Crystal record: Fe4As3PTe4 (P1)

This crystal was built from FePS (P21/c) by replacing S by Te, then replacing 75% of the P by As in an ordered pattern.

How was it computed?
We optimised the atoms and lattice with plane-wave HSE06. For comparison we relaxed it with r2SCAN.

Computing times, on virtual CPUs of a shared AMD EPYC server
Method | k-points | One run
HSE06 | 3×3×3 | 96 s on 2 CPUs
r2SCAN | 5×5×5 | 3.1 min on 1 CPU
One run is the wall time to compute the 12-atom cell from scratch, at fixed geometry with those k-points, plus any analysis of its bands, orbitals and charges, which differs between methods. Semilocal runs correct the energies, forces and stresses of HSE06 for a coarse k-mesh, and a single run's time leaves them out.

The properties listed below are for a state with no moment on Fe. Spin-orbit coupling is left out of the properties listed below, though the crystal holds Te. The formation energy's elemental references include orthorhombic P. The HSE06 k-mesh is coarse, which can put its gap about 0.05 eV off.

Where are the atoms?
data_Fe4As3PTe4
_symmetry_space_group_name_H-M 'P1'
_symmetry_Int_Tables_number 1
_cell_length_a 6.068
_cell_length_b 6.115
_cell_length_c 6.132
_cell_angle_alpha 65.73
_cell_angle_beta 89.65
_cell_angle_gamma 89.74
loop_
_atom_site_label
_atom_site_fract_x
_atom_site_fract_y
_atom_site_fract_z
As1 0.1462 0.6446 0.6648
As2 0.8546 0.355 0.335
As3 0.6448 0.3573 0.8356
P1 0.3572 0.6418 0.1637
Te1 0.6218 0.8405 0.3616
Te2 0.373 0.1564 0.6353
Te3 0.127 0.1545 0.1347
Te4 0.8738 0.8452 0.8648
Fe1 0.4879 0.7144 0.8012
Fe2 0.5048 0.2925 0.2068
Fe3 0.9913 0.2858 0.7069
Fe4 0.0177 0.7119 0.2895

What is known of its stability?
At 0 K, HSE06 finds no imaginary vibration at the zone centre. Its HSE06 energy of mixing from FePTe and FeAsTe in the P21/c structure is +6 meV/atom.

What does the calculation predict?
Method | Band gap (eV) | Formation energy (eV/atom) | Volume per atom (Å³)
HSE06 | 1.71 | −0.010 | 17.29
r2SCAN | 0.96 | −0.141 | 17.60

In HSE06 the gap is nearly direct. PBEsol in a DFT program disagrees on the formation energy, giving −0.372 eV/atom.